Relaxed structures: NbVO5

Films of NbVO5 with (010) faces were cut to different thicknesses. Each has the bulk's composition, and bare surfaces. Indices refer to the conventional cell of the ordered crystal (Cm). The in-plane lattice was held at the bulk's, and all atoms relaxed.

The (010) surface of NbVO5 (Cm), 3.7 Å film, relaxed in PBEsol (GPAW):
14
Lattice="4.0108 -0.0009 0 -0.1711 12.249 0 0 0 14.8508" pbc="T T F"
O 0.107 2.433 6.084
O 1.941 4.391 6.246
O 3.754 9.642 6.54
Nb 3.682 4.34 6.687
O 1.827 7.931 6.896
O 3.887 6.196 6.984
V 0.246 7.935 7.193
V 0.332 1.81 7.658
O 3.973 0.071 7.867
O 1.913 1.806 7.954
Nb 3.596 10.464 8.163
O 3.84 3.518 8.311
O 1.855 10.516 8.605
O 0.021 8.558 8.767

The (010) surface of NbVO5 (Cm), 5.6 Å film, relaxed in PBEsol (GPAW):
21
Lattice="4.0108 -0.0009 0 -0.1711 12.249 0 0 0 16.7016" pbc="T T F"
O 3.914 6.262 5.863
O 1.848 4.363 6.076
O 1.946 7.868 6.341
Nb 3.545 4.515 6.542
V 0.375 7.846 6.609
O -0.082 9.562 6.559
O 3.955 2.646 6.911
V 0.323 1.691 8.351
O 1.922 1.662 8.351
O 3.444 4.995 8.351
O 0.176 7.611 8.351
O 1.893 10.181 8.351
Nb 3.67 10.306 8.351
O 3.816 12.157 8.351
O 3.955 2.646 9.79
V 0.375 7.846 10.092
O -0.082 9.562 10.142
Nb 3.545 4.515 10.159
O 1.946 7.868 10.361
O 1.848 4.363 10.626
O 3.914 6.262 10.838

The (010) surface of NbVO5 (Cm), 7.4 Å film, relaxed in PBEsol (GPAW):
28
Lattice="4.0108 -0.0009 0 -0.1711 12.249 0 0 0 18.5524" pbc="T T F"
O -0.083 6.389 6.117
O 1.912 4.484 6.309
O -0.006 2.625 6.596
O -0.052 9.313 6.566
Nb 3.664 4.567 6.67
V 0.304 7.741 7.187
O 1.893 7.586 7.332
O 3.81 12.148 7.553
V 0.353 1.588 7.922
O 1.95 1.578 8.014
O 1.798 10.348 8.239
Nb 3.553 10.398 8.168
O 3.825 4.773 8.457
O 3.872 8.323 8.923
O 3.958 2.199 9.63
O 3.739 10.898 10.095
O 1.884 4.223 10.313
Nb 3.638 4.273 10.385
O 1.865 7.703 10.538
V 0.267 7.712 10.63
O 3.895 6.023 10.999
O 1.979 1.462 11.22
V 0.389 1.617 11.365
Nb 3.578 10.692 11.883
O 0.034 3.189 11.986
O -0.091 8.749 11.956
O 1.826 10.608 12.243
O 0.003 0.264 12.436

The (010) surface of NbVO5 (Cm), 9.3 Å film, relaxed in PBEsol (GPAW):
35
Lattice="4.0108 -0.0009 0 -0.1711 12.249 0 0 0 20.4031" pbc="T T F"
O 1.941 4.245 6.046
O 3.914 6.242 5.976
O -0.115 9.617 6.386
Nb 3.674 4.416 6.501
O 1.89 7.857 6.489
V 0.3 7.896 6.639
O 0.014 2.462 6.947
O 1.878 10.288 8.248
Nb 3.636 10.282 8.215
O 3.648 4.705 8.276
O -0.147 12.184 8.262
V 0.33 1.649 8.435
O -0.024 8.143 8.36
O 1.93 1.722 8.568
O 3.908 2.397 10.202
O 1.72 4.339 10.202
Nb 3.471 4.411 10.202
O -0.064 6.286 10.202
V 0.371 7.927 10.202
O 1.958 7.952 10.202
O -0.103 9.865 10.202
O 1.93 1.722 11.835
V 0.33 1.649 11.968
O -0.024 8.143 12.044
O 3.648 4.705 12.127
O -0.147 12.184 12.141
O 1.878 10.288 12.155
Nb 3.636 10.282 12.189
O 0.014 2.462 13.456
V 0.3 7.896 13.765
Nb 3.674 4.416 13.902
O 1.89 7.857 13.914
O -0.115 9.617 14.018
O 1.941 4.245 14.357
O 3.914 6.242 14.427
